Relaxed structures: In2AsP

In In2AsP, one In atom in 18 (next to 1 As and 3 P) was replaced by Fe, Zn or Cd. All runs used one cell of 36 atoms, in which the atoms and the lattice relaxed.

Fe substituting for In (next to 1 As and 3 P) in In2AsP (P3m1), 1 in 18, spin-polarized, relaxed in r2SCAN (VASP):
{"group": "R3m", "cell": {"a": 12.652, "c": 20.799}, "sites": [["As", "3a", 0, 0, 0.0688], ["As", "3a", 0, 0, 0.3923], ["As", "3a", 0, 0, 0.7352], ["As", "18c", 0.0005, 0.3345, 0.7361], ["Fe", "3a", 0, 0, 0.2741], ["In", "3a", 0, 0, 0.6086], ["In", "3a", 0, 0, 0.9424], ["In", "9b", 0.1095, 0.219, 0.4454], ["In", "9b", 0.1102, 0.2205, 0.1161], ["In", "9b", 0.111, 0.2219, 0.7802], ["In", "18c", 0.0002, 0.3312, 0.2755], ["P", "9b", 0.1043, 0.2087, 0.2397], ["P", "9b", 0.1109, 0.2219, 0.5689], ["P", "9b", 0.1111, 0.5555, 0.5696]]}

Fe substituting for In (next to 1 As and 3 P) in In2AsP (P3m1), 1 in 18, spin-polarized, relaxed in PBEsol (VASP):
{"group": "R3m", "cell": {"a": 12.577, "c": 20.719}, "sites": [["As", "3a", 0, 0, 0.0689], ["As", "3a", 0, 0, 0.3894], ["As", "3a", 0, 0, 0.7349], ["As", "18c", 0.0002, 0.3347, 0.7359], ["Fe", "3a", 0, 0, 0.2734], ["In", "3a", 0, 0, 0.6084], ["In", "3a", 0, 0, 0.9425], ["In", "9b", 0.1087, 0.2174, 0.4457], ["In", "9b", 0.1102, 0.2205, 0.1172], ["In", "9b", 0.111, 0.222, 0.7804], ["In", "18c", 0.0009, 0.3305, 0.2751], ["P", "9b", 0.1022, 0.2045, 0.2405], ["P", "9b", 0.1108, 0.5554, 0.5696], ["P", "9b", 0.111, 0.222, 0.5689]]}

Zn substituting for In (next to 1 As and 3 P) in In2AsP (P3m1), 1 in 18, relaxed in r2SCAN (VASP):
{"group": "R3m", "cell": {"a": 12.622, "c": 20.889}, "sites": [["As", "3a", 0, 0, 0.0685], ["As", "3a", 0, 0, 0.394], ["As", "3a", 0, 0, 0.7352], ["As", "18c", 0.001, 0.3337, 0.0687], ["In", "3a", 0, 0, 0.6086], ["In", "3a", 0, 0, 0.9424], ["In", "9b", 0.1084, 0.2168, 0.4468], ["In", "9b", 0.1105, 0.5553, 0.4476], ["In", "9b", 0.1108, 0.2216, 0.1167], ["In", "18c", 0.0018, 0.3308, 0.275], ["P", "9b", 0.1053, 0.2107, 0.2384], ["P", "9b", 0.1107, 0.5553, 0.5697], ["P", "9b", 0.1107, 0.5554, 0.2361], ["Zn", "3a", 0, 0, 0.2736]]}

Zn substituting for In (next to 1 As and 3 P) in In2AsP (P3m1), 1 in 18, relaxed in PBEsol (VASP):
{"group": "R3m", "cell": {"a": 12.567, "c": 20.806}, "sites": [["As", "3a", 0, 0, 0.0601], ["As", "3a", 0, 0, 0.4018], ["As", "3a", 0, 0, 0.7351], ["As", "18c", 0.0011, 0.3338, 0.7352], ["In", "3a", 0, 0, 0.2752], ["In", "3a", 0, 0, 0.6089], ["In", "9b", 0.1083, 0.2166, 0.1136], ["In", "9b", 0.1105, 0.5552, 0.1144], ["In", "9b", 0.1108, 0.2217, 0.7835], ["In", "18c", 0.0019, 0.3308, 0.9415], ["P", "9b", 0.1049, 0.2099, 0.9053], ["P", "9b", 0.1106, 0.5553, 0.2365], ["P", "9b", 0.1107, 0.5553, 0.9028], ["Zn", "3a", 0, 0, 0.9401]]}

Cd substituting for In (next to 1 As and 3 P) in In2AsP (P3m1), 1 in 18, relaxed in r2SCAN (VASP):
{"group": "R3m", "cell": {"a": 12.683, "c": 20.962}, "sites": [["As", "3a", 0, 0, 0.0672], ["As", "3a", 0, 0, 0.4023], ["As", "3a", 0, 0, 0.7358], ["As", "18c", 0.0003, 0.3344, 0.735], ["Cd", "3a", 0, 0, 0.9404], ["In", "3a", 0, 0, 0.2755], ["In", "3a", 0, 0, 0.6094], ["In", "9b", 0.1094, 0.5547, 0.448], ["In", "9b", 0.1095, 0.219, 0.1149], ["In", "9b", 0.1106, 0.5553, 0.1143], ["In", "18c", 0.0006, 0.3356, 0.6084], ["P", "9b", 0.1103, 0.5551, 0.569], ["P", "9b", 0.1106, 0.5553, 0.9036], ["P", "9b", 0.1107, 0.5553, 0.2366]]}

Cd substituting for In (next to 1 As and 3 P) in In2AsP (P3m1), 1 in 18, relaxed in PBEsol (VASP):
{"group": "R3m", "cell": {"a": 12.627, "c": 20.876}, "sites": [["As", "3a", 0, 0, 0.0663], ["As", "3a", 0, 0, 0.4023], ["As", "3a", 0, 0, 0.7358], ["As", "18c", 0.0004, 0.3345, 0.7349], ["Cd", "3a", 0, 0, 0.94], ["In", "3a", 0, 0, 0.2755], ["In", "3a", 0, 0, 0.6094], ["In", "9b", 0.1093, 0.2187, 0.115], ["In", "9b", 0.1094, 0.5547, 0.4481], ["In", "9b", 0.1105, 0.5552, 0.1145], ["In", "18c", 0.0006, 0.3358, 0.6082], ["P", "9b", 0.1107, 0.5553, 0.2368], ["P", "9b", 0.1107, 0.5553, 0.9037], ["P", "9b", 0.111, 0.222, 0.9025]]}
